Monoclinic Pb12S10TeSe from first principles

Pb12S10TeSe was derived from Pb6S5Se (P2/m; itself made from PbS by substitution) by replacing 50% of the Se by Te in an ordered pattern.

We optimised the atoms and lattice with plane-wave PBE in VASP, keeping the symmetry. We then ran the hybrid HSE06@PBE (GPAW) on the result. For comparison we relaxed it with the machine-learned potential PET-MAD-S 1.6.

Computing times, on virtual CPUs of a shared server
Method | k-points | One run
PBE (VASP) | 3×3×3 | not given
HSE06@PBE (GPAW) | 2×2×2 | 7.6 min on 8 CPUs
PET-MAD-S 1.6 | n/a | under 1 s on 1 CPU
One run is the wall time to compute the 24-atom cell from scratch, at fixed geometry with those k-points, plus any analysis of its bands, orbitals and charges, which differs between methods.

Spin-orbit coupling is left out of the properties listed below, though the crystal holds Pb and Te. The formation energy's elemental references include the S8 molecule.

data_Pb12S10TeSe
_symmetry_space_group_name_H-M 'C2/m'
_symmetry_Int_Tables_number 12
_cell_length_a 14.867
_cell_length_b 8.584
_cell_length_c 12.885
_cell_angle_alpha 90
_cell_angle_beta 125.22
_cell_angle_gamma 90
loop_
_atom_site_label
_atom_site_fract_x
_atom_site_fract_y
_atom_site_fract_z
S1 0.25 0.25 0
S2 0.2503 0.2502 0.3337
S3 0.0004 0 0.3346
S4 0.5068 0 0.3463
Te1 0 0 0
Se1 0 0.5 0
Pb1 0.0013 0.2567 0.1776
Pb2 0.7527 0 0.1669
Pb3 0.2605 0 0.1749
Pb4 0.2476 0 0.4962
Pb5 0 0.2467 0.5

At 0 K, PET-MAD-S 1.6 finds it unstable, with imaginary vibration at the zone centre (down to 26i cm⁻¹).

Band gap (eV): PBE gives 0.41, HSE06@PBE gives 0.76
Formation energy (eV/atom): PBE gives −0.522, PET-MAD-S 1.6 gives −0.676
Volume per atom (Å³): PBE gives 27.99, PET-MAD-S 1.6 gives 27.66
Bulk modulus (GPa): PET-MAD-S 1.6 gives 53

In PBE the gap is nearly direct in this ordered cell; the valence edge is mainly S p and Pb s; the conduction edge is mainly Pb p and S s.